Relaxed structures: Ti2NP

Films of Ti2NP with (11-20) faces were cut to different thicknesses. Each has the bulk's composition, and bare surfaces. Indices refer to the conventional cell of the ordered crystal (R-3m). The in-plane lattice was held at the bulk's, and all atoms relaxed.

The (11-20) surface of Ti2NP (R-3m), 4.8 Å film, relaxed in PBE (Quantum ESPRESSO):
12
Lattice="5.95 0.0004 0 -1.6976 5.2358 0 0 0 16.1789" pbc="T T F"
P -0.849 2.618 6.139
N 2.975 0 6.679
Ti 1.392 1.308 6.662
Ti 2.86 3.928 6.662
P 0 0 8.089
Ti 3.863 1.305 8.089
N 2.126 2.618 8.089
Ti 0.389 3.931 8.089
N 2.975 0 9.499
Ti 1.392 1.308 9.517
Ti 2.86 3.928 9.517
P -0.849 2.618 10.04

The (11-20) surface of Ti2NP (R-3m), 6.4 Å film, relaxed in PBE (Quantum ESPRESSO):
16
Lattice="5.95 0.0004 0 -1.6976 5.2358 0 0 0 17.7683" pbc="T T F"
P -0.849 2.618 6.155
N 2.975 0 6.694
Ti 1.356 1.333 6.672
Ti 2.896 3.904 6.672
P 0 0 8.052
Ti 3.806 1.272 8.055
N 2.126 2.618 8.06
Ti 0.446 3.964 8.055
N 2.975 0 9.708
Ti 1.295 1.346 9.713
P -0.849 2.618 9.716
Ti 2.958 3.89 9.713
Ti 3.745 1.286 11.096
N 2.126 2.618 11.074
Ti 0.507 3.951 11.096
P 0 0 11.613

The (11-20) surface of Ti2NP (R-3m), 7.9 Å film, relaxed in PBE (Quantum ESPRESSO):
20
Lattice="5.95 0.0004 0 -1.6976 5.2358 0 0 0 19.3577" pbc="T T F"
P -0.849 2.618 6.126
N 2.975 0 6.686
Ti 1.333 1.322 6.69
Ti 2.92 3.915 6.69
Ti 3.813 1.305 7.972
Ti 0.44 3.932 7.972
P 0 0 8.126
N 2.126 2.618 8.077
N 2.975 0 9.679
Ti 1.417 1.387 9.679
P -0.849 2.618 9.679
Ti 2.835 3.849 9.679
P 0 0 11.231
N 2.126 2.618 11.281
Ti 3.813 1.305 11.386
Ti 0.44 3.932 11.386
N 2.975 0 12.672
Ti 1.333 1.322 12.668
Ti 2.92 3.915 12.668
P -0.849 2.618 13.231

The (11-20) surface of Ti2NP (R-3m), 9.5 Å film, relaxed in PBE (Quantum ESPRESSO):
24
Lattice="5.95 0.0004 0 -1.6976 5.2358 0 0 0 20.9471" pbc="T T F"
P -0.849 2.618 6.145
N 2.975 0 6.689
Ti 1.368 1.325 6.67
Ti 2.884 3.911 6.67
Ti 3.817 1.297 8.025
Ti 0.435 3.939 8.025
P 0 0 8.072
N 2.126 2.618 8.076
Ti 1.372 1.406 9.633
Ti 2.88 3.83 9.633
N 2.975 0 9.704
P -0.849 2.618 9.736
P 0 0 11.211
N 2.126 2.618 11.244
Ti 3.729 1.213 11.314
Ti 0.523 4.024 11.314
N 2.975 0 12.871
Ti 1.284 1.321 12.922
P -0.849 2.618 12.875
Ti 2.969 3.915 12.922
Ti 3.733 1.293 14.277
N 2.126 2.618 14.258
Ti 0.519 3.943 14.277
P 0 0 14.802
